Relaxed structures: C12H4F4Cl2O2

Hydrostatic pressure was applied to C12H4F4Cl2O2. The atoms and the lattice relaxed at each pressure.

C12H4F4Cl2O2 (P-1), relaxed in r2SCAN+D3(BJ) (our DFT code):
{"group": "P-1", "cell": {"a": 5.661, "b": 5.698, "c": 9.393, "alpha": 97.11, "beta": 96.75, "gamma": 95.99}, "sites": [["C", "2i", 0.0107, 0.7252, 0.0878], ["C", "2i", 0.1873, 0.6911, 0.0074], ["C", "2i", 0.189, 0.4633, 0.9147], ["C", "2i", 0.2942, 0.6006, 0.463], ["C", "2i", 0.3421, 0.3974, 0.3802], ["C", "2i", 0.4512, 0.7058, 0.5843], ["Cl", "2i", 0.3945, 0.9597, 0.6848], ["F", "2i", 0.0952, 0.696, 0.4244], ["F", "2i", 0.1862, 0.301, 0.2651], ["H", "2i", 0.007, 0.89, 0.1581], ["H", "2i", 0.3366, 0.8261, 0.0075], ["O", "2i", 0.3523, 0.4311, 0.8423]]}

C12H4F4Cl2O2 (P-1), relaxed in rVV10 (our DFT code):
{"group": "P-1", "cell": {"a": 5.616, "b": 5.767, "c": 9.35, "alpha": 96.31, "beta": 94.94, "gamma": 99.73}, "sites": [["C", "2i", 0.2655, 0.9601, 0.918], ["C", "2i", 0.3025, 0.562, 0.4174], ["C", "2i", 0.3179, 0.7924, 0.999], ["C", "2i", 0.3943, 0.3579, 0.3739], ["C", "2i", 0.4111, 0.7028, 0.5452], ["C", "2i", 0.4435, 0.1792, 0.9145], ["Cl", "2i", 0.0583, 0.6349, 0.3184], ["F", "2i", 0.2937, 0.2154, 0.2513], ["F", "2i", 0.325, 0.8999, 0.5927], ["H", "2i", 0.0928, 0.9421, 0.8516], ["H", "2i", 0.1908, 0.629, 0.0033], ["O", "2i", 0.3936, 0.3355, 0.8418]]}

C12H4F4Cl2O2 (P-1), relaxed in LDA (SIESTA):
{"group": "P-1", "cell": {"a": 5.351, "b": 5.378, "c": 8.993, "alpha": 97.2, "beta": 94.76, "gamma": 94.7}, "sites": [["C", "2i", 0.266, 0.9925, 0.9068], ["C", "2i", 0.2821, 0.5489, 0.4103], ["C", "2i", 0.2989, 0.8027, 0.9916], ["C", "2i", 0.3859, 0.7222, 0.5349], ["C", "2i", 0.3983, 0.3254, 0.3778], ["C", "2i", 0.4649, 0.2014, 0.9115], ["Cl", "2i", 0.0127, 0.6004, 0.3073], ["F", "2i", 0.2754, 0.9334, 0.5721], ["F", "2i", 0.3004, 0.1536, 0.2623], ["H", "2i", 0.0907, 0.9968, 0.8303], ["H", "2i", 0.151, 0.6434, 0.9918], ["O", "2i", 0.4338, 0.3788, 0.8373]]}

C12H4F4Cl2O2 (P-1), at 1 GPa, relaxed in r2SCAN+D3(BJ) (our DFT code):
{"group": "P-1", "cell": {"a": 5.479, "b": 5.482, "c": 9.376, "alpha": 97.61, "beta": 96.23, "gamma": 96.08}, "sites": [["C", "2i", 0.2698, 0.9915, 0.9112], ["C", "2i", 0.2902, 0.5507, 0.4148], ["C", "2i", 0.2976, 0.8102, 0.9917], ["C", "2i", 0.3939, 0.7122, 0.5382], ["C", "2i", 0.3986, 0.3374, 0.3783], ["C", "2i", 0.47, 0.194, 0.9147], ["Cl", "2i", 0.0311, 0.6089, 0.3133], ["F", "2i", 0.2919, 0.9165, 0.5784], ["F", "2i", 0.3026, 0.1765, 0.2616], ["H", "2i", 0.1019, 0.9969, 0.8401], ["H", "2i", 0.1535, 0.659, 0.991], ["O", "2i", 0.4432, 0.3619, 0.8423]]}

C12H4F4Cl2O2 (P-1), at 1 GPa, relaxed in rVV10 (our DFT code):
{"group": "P-1", "cell": {"a": 5.457, "b": 5.467, "c": 9.422, "alpha": 96.29, "beta": 97.39, "gamma": 96.29}, "sites": [["C", "2i", 0.0097, 0.7321, 0.0891], ["C", "2i", 0.1923, 0.7038, 0.0075], ["C", "2i", 0.1952, 0.4694, 0.9139], ["C", "2i", 0.287, 0.6079, 0.462], ["C", "2i", 0.3359, 0.398, 0.3784], ["C", "2i", 0.4496, 0.7122, 0.5856], ["Cl", "2i", 0.3914, 0.9747, 0.6879], ["F", "2i", 0.0801, 0.7133, 0.4212], ["F", "2i", 0.1715, 0.3001, 0.2606], ["H", "2i", 0.0058, 0.9017, 0.1605], ["H", "2i", 0.3451, 0.8497, 0.0076], ["O", "2i", 0.3658, 0.4419, 0.8406]]}

C12H4F4Cl2O2 (P-1), at 1 GPa, relaxed in LDA (SIESTA):
{"group": "P-1", "cell": {"a": 5.253, "b": 5.277, "c": 8.999, "alpha": 94.36, "beta": 97.14, "gamma": 95.15}, "sites": [["C", "2i", 0.0062, 0.7371, 0.0922], ["C", "2i", 0.2006, 0.706, 0.0074], ["C", "2i", 0.2062, 0.4671, 0.9118], ["C", "2i", 0.2757, 0.6193, 0.4651], ["C", "2i", 0.3209, 0.4012, 0.3775], ["C", "2i", 0.4531, 0.7194, 0.5903], ["Cl", "2i", 0.4036, 0.9898, 0.6947], ["F", "2i", 0.0638, 0.7363, 0.4275], ["F", "2i", 0.1447, 0.3054, 0.2619], ["H", "2i", 0.0013, 0.9142, 0.168], ["H", "2i", 0.3627, 0.8578, 0.0062], ["O", "2i", 0.3885, 0.4384, 0.8377]]}

C12H4F4Cl2O2 (P-1), at 2 GPa, relaxed in r2SCAN+D3(BJ) (our DFT code):
{"group": "P-1", "cell": {"a": 5.332, "b": 5.371, "c": 9.384, "alpha": 96.1, "beta": 97.85, "gamma": 96.18}, "sites": [["C", "2i", 0.0053, 0.733, 0.0893], ["C", "2i", 0.1912, 0.7098, 0.0086], ["C", "2i", 0.1989, 0.4749, 0.9147], ["C", "2i", 0.2843, 0.612, 0.4617], ["C", "2i", 0.3323, 0.4005, 0.3777], ["C", "2i", 0.4505, 0.7133, 0.5859], ["Cl", "2i", 0.3942, 0.9763, 0.6887], ["F", "2i", 0.0775, 0.7209, 0.4209], ["F", "2i", 0.1666, 0.3058, 0.2604], ["H", "2i", 0.0022, 0.0974, 0.8393], ["H", "2i", 0.3436, 0.8601, 0.0093], ["O", "2i", 0.3717, 0.4524, 0.8422]]}

C12H4F4Cl2O2 (P-1), at 2 GPa, relaxed in rVV10 (our DFT code):
{"group": "P-1", "cell": {"a": 5.339, "b": 5.359, "c": 9.413, "alpha": 95.95, "beta": 97.72, "gamma": 96.4}, "sites": [["C", "2i", 0.0073, 0.7344, 0.0897], ["C", "2i", 0.1938, 0.7106, 0.0082], ["C", "2i", 0.1992, 0.4741, 0.914], ["C", "2i", 0.2836, 0.6122, 0.4618], ["C", "2i", 0.3317, 0.3993, 0.3779], ["C", "2i", 0.4501, 0.7149, 0.5862], ["Cl", "2i", 0.3929, 0.9805, 0.6896], ["F", "2i", 0.0741, 0.723, 0.4205], ["F", "2i", 0.1631, 0.3021, 0.2595], ["H", "2i", 0.0017, 0.9054, 0.1616], ["H", "2i", 0.3477, 0.862, 0.0087], ["O", "2i", 0.3738, 0.4504, 0.8409]]}

C12H4F4Cl2O2 (P-1), at 2 GPa, relaxed in LDA (SIESTA):
{"group": "P-1", "cell": {"a": 5.192, "b": 5.194, "c": 8.979, "alpha": 97.33, "beta": 93.88, "gamma": 95.5}, "sites": [["C", "2i", 0.2608, 0.9946, 0.9078], ["C", "2i", 0.2793, 0.5472, 0.4091], ["C", "2i", 0.2895, 0.7975, 0.9919], ["C", "2i", 0.3786, 0.7262, 0.5352], ["C", "2i", 0.4015, 0.3189, 0.3769], ["C", "2i", 0.4698, 0.2089, 0.9124], ["Cl", "2i", 0.0074, 0.5964, 0.3038], ["F", "2i", 0.258, 0.9388, 0.5737], ["F", "2i", 0.3054, 0.1409, 0.2607], ["H", "2i", 0.0823, 0.9997, 0.8318], ["H", "2i", 0.1334, 0.6341, 0.9924], ["O", "2i", 0.4433, 0.3935, 0.8385]]}

C12H4F4Cl2O2 (P-1), at 3 GPa, relaxed in r2SCAN+D3(BJ) (our DFT code):
{"group": "P-1", "cell": {"a": 5.232, "b": 5.293, "c": 9.364, "alpha": 95.92, "beta": 97.94, "gamma": 96.27}, "sites": [["C", "2i", 0.0033, 0.7349, 0.0898], ["C", "2i", 0.1926, 0.7147, 0.0088], ["C", "2i", 0.2025, 0.4781, 0.9146], ["C", "2i", 0.2818, 0.6163, 0.462], ["C", "2i", 0.3281, 0.4019, 0.3776], ["C", "2i", 0.4521, 0.7159, 0.5867], ["Cl", "2i", 0.3978, 0.9815, 0.6908], ["F", "2i", 0.0737, 0.7306, 0.4212], ["F", "2i", 0.1583, 0.3079, 0.2601], ["H", "2i", 0.0056, 0.0943, 0.8384], ["H", "2i", 0.3461, 0.8691, 0.0097], ["O", "2i", 0.379, 0.4584, 0.8421]]}

C12H4F4Cl2O2 (P-1), at 3 GPa, relaxed in rVV10 (our DFT code):
{"group": "P-1", "cell": {"a": 5.258, "b": 5.283, "c": 9.385, "alpha": 95.69, "beta": 97.86, "gamma": 96.48}, "sites": [["C", "2i", 0.0054, 0.736, 0.0902], ["C", "2i", 0.1949, 0.7151, 0.0088], ["C", "2i", 0.2024, 0.4773, 0.9142], ["C", "2i", 0.2813, 0.6157, 0.4621], ["C", "2i", 0.3281, 0.4002, 0.3777], ["C", "2i", 0.4513, 0.7171, 0.5869], ["Cl", "2i", 0.3956, 0.985, 0.6914], ["F", "2i", 0.0704, 0.7311, 0.4207], ["F", "2i", 0.156, 0.3034, 0.2592], ["H", "2i", 0.0015, 0.0921, 0.8374], ["H", "2i", 0.3497, 0.8706, 0.0096], ["O", "2i", 0.3803, 0.4563, 0.8411]]}

C12H4F4Cl2O2 (P-1), at 3 GPa, relaxed in LDA (SIESTA):
{"group": "P-1", "cell": {"a": 5.13, "b": 5.142, "c": 8.957, "alpha": 93.66, "beta": 97.35, "gamma": 95.59}, "sites": [["C", "2i", 0.0033, 0.7404, 0.0922], ["C", "2i", 0.2035, 0.7139, 0.0083], ["C", "2i", 0.2121, 0.472, 0.9126], ["C", "2i", 0.2721, 0.6244, 0.4652], ["C", "2i", 0.3154, 0.4026, 0.3772], ["C", "2i", 0.4544, 0.7222, 0.5914], ["Cl", "2i", 0.4073, 0.9955, 0.6978], ["F", "2i", 0.059, 0.7493, 0.4266], ["F", "2i", 0.1341, 0.3066, 0.2611], ["H", "2i", 0.003, 0.0803, 0.8316], ["H", "2i", 0.3674, 0.8732, 0.008], ["O", "2i", 0.3996, 0.4476, 0.8388]]}

C12H4F4Cl2O2 (P-1), at 4 GPa, relaxed in r2SCAN+D3(BJ) (our DFT code):
{"group": "P-1", "cell": {"a": 5.159, "b": 5.235, "c": 9.325, "alpha": 95.71, "beta": 97.93, "gamma": 96.31}, "sites": [["C", "2i", 0.0016, 0.7364, 0.0901], ["C", "2i", 0.1937, 0.718, 0.0089], ["C", "2i", 0.2054, 0.4801, 0.9144], ["C", "2i", 0.2799, 0.6196, 0.4626], ["C", "2i", 0.3245, 0.4029, 0.3777], ["C", "2i", 0.4536, 0.7179, 0.5874], ["Cl", "2i", 0.4013, 0.9855, 0.6926], ["F", "2i", 0.0709, 0.7383, 0.4218], ["F", "2i", 0.1511, 0.3093, 0.2602], ["H", "2i", 0.0082, 0.0921, 0.8376], ["H", "2i", 0.348, 0.8752, 0.0097], ["O", "2i", 0.3852, 0.4622, 0.842]]}

C12H4F4Cl2O2 (P-1), at 4 GPa, relaxed in rVV10 (our DFT code):
{"group": "P-1", "cell": {"a": 5.188, "b": 5.224, "c": 9.357, "alpha": 95.54, "beta": 97.88, "gamma": 96.43}, "sites": [["C", "2i", 0.0028, 0.737, 0.0908], ["C", "2i", 0.1951, 0.719, 0.0092], ["C", "2i", 0.2055, 0.4803, 0.9142], ["C", "2i", 0.2793, 0.6192, 0.4629], ["C", "2i", 0.3242, 0.4011, 0.378], ["C", "2i", 0.453, 0.7193, 0.5876], ["Cl", "2i", 0.3999, 0.9896, 0.6932], ["F", "2i", 0.0675, 0.7391, 0.4218], ["F", "2i", 0.1482, 0.3048, 0.2598], ["H", "2i", 0.0058, 0.0906, 0.8363], ["H", "2i", 0.35, 0.8778, 0.0104], ["O", "2i", 0.3866, 0.4618, 0.8413]]}

C12H4F4Cl2O2 (P-1), at 4 GPa, relaxed in LDA (SIESTA):
{"group": "P-1", "cell": {"a": 5.028, "b": 5.146, "c": 8.935, "alpha": 93.84, "beta": 97.05, "gamma": 95.61}, "sites": [["C", "2i", 0.0003, 0.7418, 0.0913], ["C", "2i", 0.2049, 0.7147, 0.0069], ["C", "2i", 0.2163, 0.4721, 0.9122], ["C", "2i", 0.2705, 0.6288, 0.4657], ["C", "2i", 0.3104, 0.4049, 0.3777], ["C", "2i", 0.4579, 0.7237, 0.5916], ["Cl", "2i", 0.4151, 0.9976, 0.6992], ["F", "2i", 0.0579, 0.7591, 0.4269], ["F", "2i", 0.1242, 0.3102, 0.2623], ["H", "2i", 0.0076, 0.078, 0.8333], ["H", "2i", 0.3701, 0.8748, 0.0045], ["O", "2i", 0.4087, 0.4492, 0.8382]]}
